Relaxed structures: DyCo3B2

In DyCo3B2, every Co atom was replaced by Fe or Cu. Each began in the structure of DyCo3B2, and the atoms and the lattice relaxed within its symmetry.

DyCo3B2 (P6/mmm), spin-polarized, relaxed in PBEsol (our DFT code):
{"group": "P6/mmm", "cell": {"a": 4.93, "c": 2.968}, "sites": [["B", "2c", "1/3", "2/3", 0], ["Co", "3g", 0, 0.5, 0.5], ["Dy", "1a", 0, 0, 0]]}

DyFe3B2 (P6/mmm), spin-polarized, relaxed in r2SCAN (VASP) (doubtful):
{"group": "P6/mmm", "cell": {"a": 5.042, "c": 3.093}, "sites": [["B", "2c", "1/3", "2/3", 0], ["Dy", "1a", 0, 0, 0], ["Fe", "3g", 0, 0.5, 0.5]]}

DyCu3B2 (P6/mmm), spin-polarized, unstable to distortion according to a learned potential, relaxed in r2SCAN (VASP):
{"group": "P6/mmm", "cell": {"a": 5.108, "c": 3.171}, "sites": [["B", "2c", "1/3", "2/3", 0], ["Cu", "3g", 0, 0.5, 0.5], ["Dy", "1a", 0, 0, 0]]}
